Relaxed structures: GaSb

In GaSb, every Ga atom was replaced by Al or In. Each began in the structure of GaSb, and the atoms and the lattice relaxed within its symmetry.

InSb (F-43m), relaxed in optB88-vdW (VASP):
{"group": "F-43m", "cell": {"a": 6.616}, "sites": [["In", "4a", 0, 0, 0], ["Sb", "4d", 0.25, 0.25, 0.75]]}

AlSb (F-43m), held on the lattice of GaSb, relaxed in r2SCAN (VASP):
{"group": "F-43m", "cell": {"a": 6.133}, "sites": [["Al", "4a", 0, 0, 0], ["Sb", "4d", 0.25, 0.25, 0.75]]}

AlSb (F-43m), held on the lattice of GaSb, relaxed in LDA (CP2K):
{"group": "F-43m", "cell": {"a": 6.057}, "sites": [["Al", "4a", 0, 0, 0], ["Sb", "4d", 0.25, 0.25, 0.75]]}
